KYTe2 (P-3m1)

KYTe2 was modelled from LiYTe2 (P-3m1) by replacing Li by K.

Structure relaxed by r2SCAN in the program VASP. Also run on that structure: the hybrid HSE06 (VASP). Relaxed separately: PBEsol (VASP).

Computing times, on virtual CPUs of a shared AMD EPYC server
Method | k-points | One run
r2SCAN (VASP) | 7×7×4 | 3 min on 1 CPU
PBEsol (VASP) | 7×7×4 | 51 s on 1 CPU
HSE06 (VASP) | 4×4×2 | 7.9 min on 1 CPU
TPSSh (VASP) | 4×4×2 | 7.7 min on 1 CPU
One run is the wall time to compute the 4-atom cell from scratch, at fixed geometry with those k-points, plus any analysis of its bands, orbitals and charges, which differs between methods.

Spin-orbit coupling is left out of the properties listed below, though the crystal holds Te. For the thermal conductivity, force constants were fitted to randomly displaced supercells, with k-meshes of their own, for the phonons' Boltzmann equation with three-phonon, four-phonon and isotope scattering. The crystal is perfect, ordered and at its 0 K volume, and conduction and scattering by electrons are left out. With r2SCAN or PBEsol, half of about 90 measured crystals came within a fifth and nine in ten within a factor of 2, not counting the softest and most anharmonic, for which no value is given. Where no program gave Born charges under r2SCAN, PBEsol's were used, which in eleven tests changed a value by up to 4%. A learned potential lacks long-range dipole forces, and is typically 10 to 25% from DFT.

Band gap (eV): r2SCAN gives 1.73, HSE06 gives 2.09, PBEsol gives 1.18
Formation energy (eV/atom): r2SCAN gives −1.660, PBEsol gives −1.373
Volume per atom (Å³): r2SCAN gives 36.17, PBEsol gives 34.78
Mean lattice thermal conductivity at 300 K (W/(m K)): r2SCAN gives 3.00, PBEsol gives 2.60
Mean static permittivity: PBEsol gives 13.6
Bulk modulus (GPa): PBEsol gives 30

In r2SCAN the gap is indirect; the valence edge is mainly Te p; the conduction edge is mainly Y d.

At 0 K, r2SCAN finds no imaginary vibration at the zone centre.

Trigonal, P-3m1 (No. 164), with a = 4.463 Å, c = 8.388 Å
K 1a (0, 0, 0)
Y 1b (0, 0, 1/2)
Te 2d (1/3, 2/3, 0.292)